Relaxed structures: Sc2Zr2O7

Films of Sc2Zr2O7 with (010) faces were cut to different thicknesses. Each has the bulk's composition, and bare surfaces. Indices refer to the conventional cell of the ordered crystal (C2/m). The in-plane lattice was held at the bulk's, and all atoms relaxed.

Sc2Zr2O7 (C2/m), relaxed in HSE06 (VASP):
{"group": "C2/m", "cell": {"a": 6.675, "b": 8.997, "c": 5.482, "beta": 100.72}, "sites": [["O", "2c", 0, 0, 0.5], ["O", "4i", 0.0564, 0.5, 0.2586], ["O", "8j", 0.2272, 0.1825, 0.1925], ["Sc", "4g", 0, 0.3119, 0], ["Zr", "4i", 0.243, 0.5, 0.6063]]}

Sc2Zr2O7 (C2/m), relaxed in PBEsol (Quantum ESPRESSO):
{"group": "C2/m", "cell": {"a": 6.682, "b": 8.874, "c": 5.456, "beta": 100.4}, "sites": [["O", "2c", 0, 0, 0.5], ["O", "4i", 0.0559, 0.5, 0.2556], ["O", "8j", 0.2291, 0.1852, 0.1953], ["Sc", "4g", 0, 0.3112, 0], ["Zr", "4i", 0.2412, 0.5, 0.6029]]}

Sc2Zr2O7 (C2/m), relaxed in r2SCAN (VASP):
{"group": "C2/m", "cell": {"a": 6.717, "b": 8.942, "c": 5.484, "beta": 100.43}, "sites": [["O", "2c", 0, 0, 0.5], ["O", "4i", 0.0561, 0.5, 0.2566], ["O", "8j", 0.229, 0.1845, 0.1958], ["Sc", "4g", 0, 0.3112, 0], ["Zr", "4i", 0.2419, 0.5, 0.6026]]}

Sc2Zr2O7 (C2/m), relaxed in optB88-vdW (SIESTA):
{"group": "C2/m", "cell": {"a": 6.769, "b": 8.924, "c": 5.496, "beta": 100.47}, "sites": [["O", "2c", 0, 0, 0.5], ["O", "4i", 0.0549, 0.5, 0.2547], ["O", "8j", 0.23, 0.1865, 0.1979], ["Sc", "4g", 0, 0.3103, 0], ["Zr", "4i", 0.2414, 0.5, 0.6004]]}

The (010) surface of Sc2Zr2O7 (C2/m), 4.4 Å film, relaxed in HSE06 (VASP):
11
Lattice="5.4817 -0.0144 0 -1.2246 6.562 0 0 0 16.3559" pbc="T T F"
O 4.268 1.528 6.553
O -0.011 5.02 6.553
Sc 0 0 6.706
O 1.347 0.537 8.178
Zr 3.188 1.65 8.178
O 2.129 3.274 8.178
Zr 1.069 4.898 8.178
O 2.91 6.011 8.178
Sc 0 0 9.65
O 4.268 1.528 9.803
O -0.011 5.02 9.803

The (010) surface of Sc2Zr2O7 (C2/m), 4.4 Å film, relaxed in PBEsol (Quantum ESPRESSO):
11
Lattice="5.4557 -0.002 0 -1.2039 6.5722 0 0 0 16.3559" pbc="T T F"
O 4.256 1.544 6.553
O -0.004 5.026 6.553
Sc 0 0 6.715
O 1.332 0.54 8.178
Zr 3.174 1.651 8.178
O 2.126 3.285 8.178
Zr 1.078 4.919 8.178
O 2.92 6.03 8.178
Sc 0 0 9.641
O 4.256 1.544 9.802
O -0.004 5.026 9.802

The (010) surface of Sc2Zr2O7 (C2/m), 4.4 Å film, relaxed in r2SCAN (VASP):
11
Lattice="5.4838 -0.0038 0 -1.2122 6.607 0 0 0 16.3559" pbc="T T F"
O 4.272 1.551 6.547
O -0.001 5.052 6.547
Sc 0 0 6.699
O 1.344 0.543 8.178
Zr 3.186 1.665 8.178
O 2.136 3.302 8.178
Zr 1.085 4.938 8.178
O 2.928 6.061 8.178
Sc 0 0 9.657
O 4.272 1.551 9.809
O -0.001 5.052 9.809

The (010) surface of Sc2Zr2O7 (C2/m), 4.4 Å film, relaxed in optB88-vdW (SIESTA):
11
Lattice="5.4956 -0.0069 0 -1.2184 6.659 0 0 0 16.3559" pbc="T T F"
O 4.291 1.558 6.534
O -0.014 5.094 6.534
Sc 0 0 6.699
O 1.343 0.546 8.178
Zr 3.198 1.676 8.178
O 2.139 3.326 8.178
Zr 1.079 4.976 8.178
O 2.934 6.107 8.178
Sc 0 0 9.657
O 4.291 1.558 9.822
O -0.014 5.094 9.822

The (010) surface of Sc2Zr2O7 (C2/m), 8.9 Å film, relaxed in HSE06 (VASP):
22
Lattice="5.4817 -0.0144 0 -1.2246 6.562 0 0 0 20.7972" pbc="T T F"
O 4.225 1.44 6.397
O 0.032 5.108 6.397
Sc 0 0 6.766
O 2.129 3.274 7.72
Zr 3.111 1.628 7.97
Zr 1.146 4.919 7.97
O 1.366 0.469 8.22
O 2.891 6.079 8.22
O 4.183 1.846 9.62
O 0.074 4.702 9.62
Sc 0 0 9.911
Sc -0.612 3.281 10.886
O 0.686 1.421 11.177
O 3.571 5.127 11.177
O 3.503 2.798 12.578
O 0.754 3.75 12.578
Zr 1.758 1.638 12.827
Zr 2.499 4.909 12.827
O 2.741 -0.007 13.077
Sc -0.612 3.281 14.031
O 0.645 1.827 14.4
O 3.613 4.721 14.4

The (010) surface of Sc2Zr2O7 (C2/m), 8.9 Å film, relaxed in PBEsol (Quantum ESPRESSO):
22
Lattice="5.4557 -0.002 0 -1.2039 6.5722 0 0 0 20.7972" pbc="T T F"
O 4.207 1.45 6.416
O 0.045 5.121 6.416
Sc 0 0 6.801
O 2.126 3.285 7.729
Zr 3.093 1.63 7.99
Zr 1.159 4.941 7.99
O 1.35 0.474 8.245
O 2.901 6.096 8.245
O 4.169 1.856 9.634
O 0.083 4.715 9.634
Sc 0 0 9.92
Sc -0.602 3.286 10.877
O 0.685 1.429 11.163
O 3.567 5.142 11.163
O 3.503 2.81 12.552
O 0.748 3.76 12.552
Zr 1.761 1.654 12.807
Zr 2.491 4.916 12.807
O 2.728 -0.001 13.068
Sc -0.602 3.286 13.996
O 0.647 1.834 14.382
O 3.605 4.736 14.382

The (010) surface of Sc2Zr2O7 (C2/m), 8.9 Å film, relaxed in r2SCAN (VASP):
22
Lattice="5.4838 -0.0038 0 -1.2122 6.607 0 0 0 20.7972" pbc="T T F"
O 4.224 1.461 6.395
O 0.048 5.142 6.395
Sc 0 0 6.762
O 2.136 3.302 7.724
Zr 3.106 1.642 7.976
Zr 1.166 4.961 7.976
O 1.36 0.476 8.224
O 2.912 6.127 8.224
O 4.182 1.862 9.63
O 0.089 4.741 9.63
Sc 0 0 9.913
Sc -0.606 3.304 10.884
O 0.696 1.438 11.167
O 3.576 5.166 11.167
O 3.518 2.824 12.573
O 0.754 3.78 12.573
Zr 1.772 1.658 12.821
Zr 2.5 4.945 12.821
O 2.742 -0.002 13.073
Sc -0.606 3.304 14.035
O 0.654 1.839 14.402
O 3.618 4.765 14.402

The (010) surface of Sc2Zr2O7 (C2/m), 8.9 Å film, relaxed in optB88-vdW (SIESTA):
22
Lattice="5.4956 -0.0069 0 -1.2184 6.659 0 0 0 20.7972" pbc="T T F"
O 4.244 1.467 6.383
O 0.033 5.185 6.383
Sc 0 0 6.765
O 2.139 3.326 7.716
Zr 3.11 1.652 7.971
Zr 1.167 5 7.971
O 1.357 0.478 8.229
O 2.92 6.174 8.229
O 4.184 1.872 9.64
O 0.093 4.78 9.64
Sc 0 0 9.922
Sc -0.609 3.33 10.876
O 0.702 1.451 11.157
O 3.575 5.202 11.157
O 3.529 2.844 12.568
O 0.748 3.808 12.568
Zr 1.776 1.671 12.826
Zr 2.501 4.981 12.826
O 2.748 -0.003 13.081
Sc -0.609 3.33 14.032
O 0.642 1.856 14.414
O 3.635 4.797 14.414

The (010) surface of Sc2Zr2O7 (C2/m), 13.3 Å film, relaxed in HSE06 (VASP):
33
Lattice="5.4817 -0.0144 0 -1.2246 6.562 0 0 0 25.2384" pbc="T T F"
O 4.235 1.457 6.372
O 0.022 5.091 6.372
Sc 0 0 6.706
O 2.129 3.274 7.649
Zr 3.105 1.634 7.939
Zr 1.152 4.914 7.939
O 1.359 0.463 8.167
O 2.898 6.085 8.167
O 4.117 1.852 9.625
O 0.14 4.696 9.625
Sc 0 0 9.829
Sc -0.612 3.281 10.89
O 0.719 1.485 11.006
O 3.538 5.063 11.006
O 2.741 -0.007 12.619
Zr 1.823 1.681 12.619
O 3.508 2.886 12.619
O 0.75 3.662 12.619
Zr 2.434 4.866 12.619
O 0.719 1.485 14.233
O 3.538 5.063 14.233
Sc -0.612 3.281 14.348
Sc 0 0 15.409
O 4.117 1.852 15.614
O 0.14 4.696 15.614
O 1.359 0.463 17.072
O 2.898 6.085 17.072
Zr 3.105 1.634 17.299
Zr 1.152 4.914 17.299
O 2.129 3.274 17.589
Sc 0 0 18.532
O 4.235 1.457 18.867
O 0.022 5.091 18.867

The (010) surface of Sc2Zr2O7 (C2/m), 13.3 Å film, relaxed in PBEsol (Quantum ESPRESSO):
33
Lattice="5.4557 -0.002 0 -1.2039 6.5722 0 0 0 25.2384" pbc="T T F"
O 4.22 1.472 6.425
O 0.032 5.099 6.425
Sc 0 0 6.77
O 2.126 3.285 7.689
Zr 3.087 1.635 7.991
Zr 1.165 4.935 7.991
O 1.344 0.467 8.219
O 2.908 6.103 8.219
O 4.096 1.857 9.677
O 0.156 4.713 9.677
Sc 0 0 9.868
Sc -0.602 3.286 10.91
O 0.728 1.497 11.007
O 3.524 5.073 11.007
O 2.728 -0.001 12.619
Zr 1.832 1.699 12.619
O 3.513 2.902 12.619
O 0.739 3.669 12.619
Zr 2.42 4.871 12.619
O 0.728 1.497 14.231
O 3.524 5.073 14.231
Sc -0.602 3.286 14.329
Sc 0 0 15.371
O 4.096 1.857 15.562
O 0.156 4.713 15.562
O 1.344 0.467 17.019
O 2.908 6.103 17.019
Zr 3.087 1.635 17.248
Zr 1.165 4.935 17.248
O 2.126 3.285 17.549
Sc 0 0 18.469
O 4.22 1.472 18.814
O 0.032 5.099 18.814

The (010) surface of Sc2Zr2O7 (C2/m), 13.3 Å film, relaxed in r2SCAN (VASP):
33
Lattice="5.4838 -0.0038 0 -1.2122 6.607 0 0 0 25.2384" pbc="T T F"
O 4.236 1.481 6.377
O 0.036 5.122 6.377
Sc 0 0 6.706
O 2.136 3.302 7.665
Zr 3.1 1.647 7.953
Zr 1.172 4.957 7.953
O 1.354 0.469 8.173
O 2.918 6.134 8.173
O 4.113 1.863 9.648
O 0.159 4.74 9.648
Sc 0 0 9.84
Sc -0.606 3.304 10.894
O 0.734 1.503 10.999
O 3.537 5.1 10.999
O 2.742 -0.002 12.619
Zr 1.842 1.702 12.619
O 3.525 2.915 12.619
O 0.746 3.688 12.619
Zr 2.43 4.901 12.619
O 0.734 1.503 14.239
O 3.537 5.1 14.239
Sc -0.606 3.304 14.344
Sc 0 0 15.398
O 4.113 1.863 15.591
O 0.159 4.74 15.591
O 1.354 0.469 17.065
O 2.918 6.134 17.065
Zr 3.1 1.647 17.286
Zr 1.172 4.957 17.286
O 2.136 3.302 17.573
Sc 0 0 18.533
O 4.236 1.481 18.861
O 0.036 5.122 18.861

The (010) surface of Sc2Zr2O7 (C2/m), 13.3 Å film, relaxed in optB88-vdW (SIESTA):
33
Lattice="5.4956 -0.0069 0 -1.2184 6.659 0 0 0 25.2384" pbc="T T F"
O 4.258 1.489 6.384
O 0.019 5.163 6.384
Sc 0 0 6.725
O 2.139 3.326 7.667
Zr 3.103 1.657 7.963
Zr 1.174 4.995 7.963
O 1.351 0.471 8.194
O 2.926 6.181 8.194
O 4.105 1.871 9.678
O 0.172 4.781 9.678
Sc 0 0 9.861
Sc -0.609 3.33 10.896
O 0.742 1.521 10.99
O 3.536 5.132 10.99
O 2.748 -0.003 12.619
Zr 1.857 1.719 12.619
O 3.541 2.942 12.619
O 0.736 3.71 12.619
Zr 2.42 4.934 12.619
O 0.742 1.521 14.248
O 3.536 5.132 14.248
Sc -0.609 3.33 14.342
Sc 0 0 15.377
O 4.105 1.871 15.561
O 0.172 4.781 15.561
O 1.351 0.471 17.045
O 2.926 6.181 17.045
Zr 3.103 1.657 17.275
Zr 1.174 4.995 17.275
O 2.139 3.326 17.571
Sc 0 0 18.513
O 4.258 1.489 18.854
O 0.019 5.163 18.854
